Computed properties of LaYSc2Au4Si4 (C2/m)

This crystal was built from YScAu2Ga2 (P-3m1) by replacing 50% of the Y by La in an ordered pattern, then replacing Ga by Si.

We optimised the atoms and lattice with plane-wave r2SCAN in our DFT code, keeping the symmetry. For comparison we relaxed it with the hybrid HSE06 (our DFT code) and PBEsol (our DFT code).

Computing times, on virtual CPUs of a shared AMD EPYC server
Method | k-points | One run
r2SCAN (our DFT code) | 7×7×7 | 2.2 min on 2 CPUs
PBEsol (our DFT code) | 7×7×7 | 2.6 min on 1 CPU
r2SCAN+SOC (our DFT code) | 7×7×7 | 2.6 min on 6 CPUs
HSE06 (our DFT code) | 7×7×7 | 2.1 min on 16 CPUs
One run is the wall time to compute the 12-atom cell from scratch, at fixed geometry with those k-points, plus any analysis of its bands, orbitals and charges, which differs between methods.

A machine-learned potential finds that this structure, once disturbed, distorts and gains at least 12 meV per atom. HSE06 tends to make a metal's bands too wide and its moments too large, so a GGA is often nearer to measurement. The density of states is a broadened average over interpolated bands, and can be 20% or more from the value at the Fermi level itself.

The crystal is monoclinic (C2/m). Its primitive cell in POSCAR format:
LaYSc2Au4Si4
1.0
-4.2607 0 0
0 7.3639 0.0106
-2.1303 -3.6892 -7.665
Sc Si La Y Au
2 4 1 1 4
Direct
0.2506 0.7538 0.4988
0.7494 0.2462 0.5012
0.3699 0.9601 0.2602
0.8689 0.4657 0.2621
0.6301 0.0399 0.7398
0.1311 0.5343 0.7379
0 0 0
0.5 0.5 0
0.1409 0.1944 0.7183
0.6449 0.6872 0.7103
0.8591 0.8056 0.2817
0.3551 0.3128 0.2897

Property | r2SCAN | HSE06 | PBEsol
Formation energy (eV/atom) | −0.846 | −0.832 | −0.833
Volume per atom (Å³) | 20.03 | 19.87 | 19.31
Bulk modulus (GPa) | n/a | n/a | 110
Density of states within 0.4 eV of E_F (states/eV per atom) | 0.43 | 0.34 | 0.51
Shear modulus (GPa) | n/a | n/a | 51

It has no band gap in r2SCAN. It has none in HSE06 either. VdW-DF2 in the program VASP disagrees on the volume per atom, giving 21.79 Å³.

At 0 K, r2SCAN finds it unstable, with imaginary vibration at the zone centre (down to 105i cm⁻¹).